Crystal record: NiAl2B6 (R-3m)

NiAl2B6 was built from FeAl2B6 (R-3m; itself made from AlB2 by substitution) by replacing Fe by Ru, then replacing Ru by Ni.

We optimised the atoms and lattice with plane-wave PBE in VASP, keeping the symmetry. For comparison we relaxed it with the machine-learned potential MACE-MPA-0.

Computing times, on virtual CPUs of a shared Intel Xeon (Granite Rapids) server
Method | k-points | One run
PBE (VASP) | 8×8×8 | not given
r2SCAN (our DFT code) | 8×8×8 | 36 s on 1 CPU
MACE-MPA-0 | n/a | under 1 s on 1 CPU
One run is the wall time to compute the 9-atom cell from scratch, at fixed geometry with those k-points, plus any analysis of its bands, orbitals and charges, which differs between methods.

The density of states is a broadened average over interpolated bands, and can be 20% or more from the value at the Fermi level itself. The properties listed below are for a state with no moment on Ni.

The crystal is trigonal (R-3m). Its primitive cell in JSON:
{"lattice_angstrom": [[2.5967, 1.4992, 3.2198], [-2.5967, 1.4992, 3.2198], [0.0, -2.9985, 3.2198]], "species": ["B", "B", "B", "B", "B", "B", "Al", "Al", "Ni"], "fractional": [[0.3351, 0.0, 0.6649], [0.0, 0.3351, 0.6649], [0.0, 0.6649, 0.3351], [0.6649, 0.0, 0.3351], [0.6649, 0.3351, 0.0], [0.3351, 0.6649, 0.0], [0.8303, 0.8303, 0.8303], [0.1697, 0.1697, 0.1697], [0.5, 0.5, 0.5]]}

At 0 K, PBE in our DFT code finds it unstable, with imaginary vibration at the zone centre (down to 98i cm⁻¹).

Property | Method and value
Formation energy (eV/atom) | PBE gives −0.013, MACE-MPA-0 gives 0.034
Volume per atom (Å³) | PBE gives 8.36, MACE-MPA-0 gives 8.23
Bulk modulus (GPa) | MACE-MPA-0 gives 220
Density of states at E_F (states/eV per atom) | PBE gives 0.30

It has no band gap in PBE, and the states at the Fermi level are mainly Ni d and B p.